Crystal record: GaAl2H9 (P-3m1)

This crystal was modelled from GaAl2F9 (P3; itself made from AlF3 by substitution) by replacing F by H.

How was it computed?
Structure relaxed by PBE in the program VASP. Relaxed separately: the machine-learned potential PET-MAD-S 1.6.

Computing times, on virtual CPUs of a shared server
Method | k-points | One run
PBE (VASP) | 8×8×6 | 94 s on 1 CPU
PET-MAD-S 1.6 | n/a | under 1 s on 1 CPU
One run is the wall time to compute the 12-atom cell from scratch, at fixed geometry with those k-points, plus any analysis of its bands, orbitals and charges, which differs between methods.

A machine-learned potential finds that this structure, once disturbed, distorts and gains at least 10 meV per atom. The density of states is a broadened average over interpolated bands, and can be 20% or more from the value at the Fermi level itself.

Where are the atoms?
The crystal is trigonal (P-3m1). Its primitive cell in POSCAR format:
GaAl2H9
1.0
4.8782 0 0
-2.4391 4.2247 0
0 0 5.974
H Al Ga
9 2 1
Direct
0.9995 0.4998 0.499
0.5002 0.0005 0.499
0.5002 0.4998 0.499
0.1664 0.3329 0.8343
0.1664 0.8336 0.8343
0.6671 0.8336 0.8343
0.8333 0.1667 0.1667
0.3333 0.1667 0.1667
0.8333 0.6667 0.1667
0 0 0.0024
0.6667 0.3333 0.331
0.3333 0.6667 0.6667

What does the calculation predict?
Property | Method and value
Formation energy (eV/atom) | PBE gives 0.110, PET-MAD-S 1.6 gives 0.090
Volume per atom (Å³) | PBE gives 10.26, PET-MAD-S 1.6 gives 9.97
Bulk modulus (GPa) | PET-MAD-S 1.6 gives 61
Density of states within 0.4 eV of E_F (states/eV per atom) | PBE gives 0.04

It has no band gap in PBE.

What is known of its stability?
At 0 K, PET-MAD-S 1.6 finds it unstable, with imaginary vibration in a supercell of 48 atoms (down to 150i cm⁻¹). In PBE it is unstable against its elements.